Orthorhombic Ti3VMn4B4 from first principles

Ti3VMn4B4 was built from NbMnB (Fmmm; itself made from W2B by substitution) by replacing Nb by V, then replacing 75% of the V by Ti in an ordered pattern.

PBEsol: plane-wave DFT, gave the structure
SevenNet-l3i5: machine-learned potential, relaxed for itself

Computing times, on virtual CPUs of a shared Intel Xeon (Granite Rapids) server
Method | k-points | One run
PBEsol | 7×6×6 | 1.9 min on 4 CPUs
SevenNet-l3i5 | n/a | under 1 s on 1 CPU
One run is the wall time to compute the 12-atom cell from scratch, at fixed geometry with those k-points, plus any analysis of its bands, orbitals and charges, which differs between methods.

The density of states is a broadened average over interpolated bands, and can be 20% or more from the value at the Fermi level itself. The formation energy's elemental references include antiferromagnetic fcc Mn. The spins were started parallel, and another order may lie lower.

The crystal is orthorhombic (Amm2). Its primitive cell in POSCAR format:
Ti3VMn4B4
1.0
-4.3641 0 0
0 -3.7976 -3.5764
0 -3.7976 3.5764
B Mn Ti V
4 4 3 1
Direct
0.7702 0.4948 0.9987
0.2298 0.0013 0.5052
0.2298 0.4948 0.9987
0.7702 0.0013 0.5052
0.5 0.1679 0.1736
0 0.6681 0.6661
0.5 0.8264 0.8321
0 0.3339 0.3319
0.5 0.3322 0.6678
0 0.8422 0.1578
0.5 0.6695 0.3305
0 0.1676 0.8324

At 0 K, SevenNet-l3i5 finds no imaginary vibration at the zone centre.

Formation energy (eV/atom): PBEsol gives −0.509, SevenNet-l3i5 gives −0.481
Spin moment per atom (μB): PBEsol gives 0.05
Volume per atom (Å³): PBEsol gives 9.88, SevenNet-l3i5 gives 9.97
Bulk modulus (GPa): SevenNet-l3i5 gives 269
Density of states within 0.4 eV of E_F (states/eV per atom): PBEsol gives 0.83

It has no band gap in PBEsol, and the states at the Fermi level are mainly Mn d.